Relaxed structures: In2Ga2SbAs3

One point defect at a time was put into In2Ga2SbAs3: Ga-on-As antisite (next to 3 Ga and 1 In); As-on-In antisite (next to 3 As and 1 Sb). The perfect cell has 32 atoms. Its lattice was held, and the atoms relaxed.

A neutral Ga-on-As antisite (next to 3 Ga and 1 In) in In2Ga2SbAs3 (R3m), 32-atom cell, relaxed in r2SCAN:
{"group": "R3m", "cell": {"a": 8.484, "c": 41.886}, "sites": [["As", "3a", 0, 0, 0.2427], ["As", "3a", 0, 0, 0.4999], ["As", "9b", 0.0009, 0.5005, 0.7576], ["As", "9b", 0.1668, 0.3336, 0.5757], ["As", "9b", 0.1683, 0.3366, 0.8334], ["Ga", "3a", 0, 0, 0.1845], ["Ga", "3a", 0, 0, 0.441], ["Ga", "3a", 0, 0, 0.7583], ["Ga", "9b", 0.0064, 0.5032, 0.4412], ["Ga", "9b", 0.1673, 0.3347, 0.517], ["In", "3a", 0, 0, 0.6977], ["In", "3a", 0, 0, 0.9312], ["In", "9b", 0.0006, 0.5003, 0.9306], ["In", "9b", 0.1681, 0.3362, 0.0287], ["Sb", "3a", 0, 0, 0.9988], ["Sb", "9b", 0.1686, 0.3372, 0.331]]}

A neutral Ga-on-As antisite (next to 3 Ga and 1 In) in In2Ga2SbAs3 (R3m), 32-atom cell, relaxed in PBE:
{"group": "R3m", "cell": {"a": 8.596, "c": 42.413}, "sites": [["As", "3a", 0, 0, 0.7429], ["As", "3a", 0, 0, 0.9999], ["As", "9b", 0.0007, 0.5004, 0.2573], ["As", "9b", 0.1668, 0.3336, 0.0759], ["As", "9b", 0.1684, 0.3369, 0.3333], ["Ga", "3a", 0, 0, 0.2589], ["Ga", "3a", 0, 0, 0.6847], ["Ga", "3a", 0, 0, 0.9409], ["Ga", "9b", 0.0049, 0.5024, 0.941], ["Ga", "9b", 0.1674, 0.3348, 0.017], ["In", "3a", 0, 0, 0.1981], ["In", "3a", 0, 0, 0.4313], ["In", "9b", 0.0005, 0.5003, 0.4307], ["In", "9b", 0.1685, 0.3369, 0.5284], ["Sb", "3a", 0, 0, 0.4989], ["Sb", "9b", 0.1694, 0.3388, 0.8311]]}

A neutral As-on-In antisite (next to 3 As and 1 Sb) in In2Ga2SbAs3 (R3m), 32-atom cell, relaxed in r2SCAN:
{"group": "R3m", "cell": {"a": 8.484, "c": 41.886}, "sites": [["As", "3a", 0, 0, 0.2423], ["As", "3a", 0, 0, 0.5006], ["As", "3a", 0, 0, 0.7572], ["As", "3a", 0, 0, 0.93], ["As", "9b", 0, 0.5, 0.5], ["As", "9b", 0.1672, 0.3344, 0.0912], ["As", "9b", 0.1684, 0.3368, 0.5754], ["Ga", "3a", 0, 0, 0.1835], ["Ga", "3a", 0, 0, 0.4418], ["Ga", "9b", 0, 0.5, 0.4412], ["Ga", "9b", 0.1671, 0.3342, 0.5166], ["In", "3a", 0, 0, 0.6945], ["In", "9b", 0.0019, 0.5009, 0.9316], ["In", "9b", 0.0025, 0.5012, 0.6954], ["Sb", "3a", 0, 0, 0.9988], ["Sb", "9b", 0.0016, 0.5008, 0.999]]}

A neutral As-on-In antisite (next to 3 As and 1 Sb) in In2Ga2SbAs3 (R3m), 32-atom cell, relaxed in PBE:
{"group": "R3m", "cell": {"a": 8.596, "c": 42.413}, "sites": [["As", "3a", 0, 0, 0.0006], ["As", "3a", 0, 0, 0.2572], ["As", "3a", 0, 0, 0.4302], ["As", "3a", 0, 0, 0.7425], ["As", "9b", 0.1667, 0.3334, 0.3334], ["As", "9b", 0.167, 0.3341, 0.5911], ["As", "9b", 0.1687, 0.3374, 0.0757], ["Ga", "3a", 0, 0, 0.6835], ["Ga", "3a", 0, 0, 0.9417], ["Ga", "9b", 0.1667, 0.3334, 0.2744], ["Ga", "9b", 0.1672, 0.3344, 0.0167], ["In", "3a", 0, 0, 0.1945], ["In", "9b", 0.0017, 0.5009, 0.4317], ["In", "9b", 0.0027, 0.5013, 0.1952], ["Sb", "3a", 0, 0, 0.4985], ["Sb", "9b", 0.0013, 0.5007, 0.499]]}
